Relaxed structures: Hg2ZnTe3

A uniaxial stress strained Hg2ZnTe3 along [100]. Positive strain is tensile. Indices refer to the conventional cell of the ordered crystal (C2). The atoms and the rest of the lattice relaxed, so that the only stress is the imposed one.

Hg2ZnTe3 (C2), relaxed in r2SCAN+SOC (our DFT code):
{"group": "C2", "cell": {"a": 7.397, "b": 4.862, "c": 10.301, "beta": 94.59}, "sites": [["Hg", "4c", 0.1525, 0.84, 0.1728], ["Te", "2a", 0, 0.4752, 0], ["Te", "4c", 0.2442, 0.7199, 0.6462], ["Zn", "2b", 0, 0.4049, 0.5]]}

Hg2ZnTe3 (C2), -0.5% uniaxial strain along [100], relaxed in PBE (VASP):
{"group": "C2", "cell": {"a": 7.48, "b": 4.938, "c": 10.378, "beta": 94.44}, "sites": [["Hg", "4c", 0.1562, 0.8419, 0.1722], ["Te", "2a", 0, 0.476, 0], ["Te", "4c", 0.2421, 0.7204, 0.6446], ["Zn", "2b", 0, 0.3994, 0.5]]}

Hg2ZnTe3 (C2), -0.5% uniaxial strain along [100], relaxed in r2SCAN+SOC (our DFT code):
{"group": "C2", "cell": {"a": 7.363, "b": 4.882, "c": 10.314, "beta": 94.73}, "sites": [["Hg", "4c", 0.1512, 0.841, 0.173], ["Te", "2a", 0, 0.4767, 0], ["Te", "4c", 0.2442, 0.7188, 0.6461], ["Zn", "2b", 0, 0.4038, 0.5]]}

Hg2ZnTe3 (C2), +0.5% uniaxial strain along [100], relaxed in PBE (VASP):
{"group": "C2", "cell": {"a": 7.555, "b": 4.898, "c": 10.347, "beta": 94.23}, "sites": [["Hg", "4c", 0.1585, 0.8397, 0.1719], ["Te", "2a", 0, 0.4727, 0], ["Te", "4c", 0.2426, 0.723, 0.6447], ["Zn", "2b", 0, 0.4019, 0.5]]}

Hg2ZnTe3 (C2), +0.5% uniaxial strain along [100], relaxed in r2SCAN+SOC (our DFT code):
{"group": "C2", "cell": {"a": 7.437, "b": 4.842, "c": 10.284, "beta": 94.45}, "sites": [["Hg", "4c", 0.1538, 0.8389, 0.1726], ["Te", "2a", 0, 0.4736, 0], ["Te", "4c", 0.2443, 0.7211, 0.6463], ["Zn", "2b", 0, 0.4063, 0.5]]}

Hg2ZnTe3 (C2), +1% uniaxial strain along [100], relaxed in PBE (VASP):
{"group": "C2", "cell": {"a": 7.593, "b": 4.877, "c": 10.334, "beta": 94.12}, "sites": [["Hg", "4c", 0.1597, 0.8385, 0.1717], ["Te", "2a", 0, 0.471, 0], ["Te", "4c", 0.2428, 0.7243, 0.6448], ["Zn", "2b", 0, 0.4033, 0.5]]}

Hg2ZnTe3 (C2), +1% uniaxial strain along [100], relaxed in r2SCAN+SOC (our DFT code):
{"group": "C2", "cell": {"a": 7.474, "b": 4.822, "c": 10.272, "beta": 94.3}, "sites": [["Hg", "4c", 0.155, 0.838, 0.1724], ["Te", "2a", 0, 0.4724, 0], ["Te", "4c", 0.2443, 0.7221, 0.6463], ["Zn", "2b", 0, 0.4074, 0.5]]}

Hg2ZnTe3 (C2), +1% uniaxial strain along [100], other dimensions held, relaxed in PBE (VASP):
{"group": "C2", "cell": {"a": 7.593, "b": 4.922, "c": 10.366, "beta": 94.37}, "sites": [["Hg", "4c", 0.1572, 0.8415, 0.1719], ["Te", "2a", 0, 0.4764, 0], ["Te", "4c", 0.2432, 0.7204, 0.644], ["Zn", "2b", 0, 0.3997, 0.5]]}

Hg2ZnTe3 (C2), +1% uniaxial strain along [100], other dimensions held, relaxed in r2SCAN+SOC (our DFT code):
{"group": "C2", "cell": {"a": 7.474, "b": 4.859, "c": 10.303, "beta": 94.63}, "sites": [["Hg", "4c", 0.1523, 0.8403, 0.1728], ["Te", "2a", 0, 0.4765, 0], ["Te", "4c", 0.245, 0.7192, 0.6457], ["Zn", "2b", 0, 0.4045, 0.5]]}
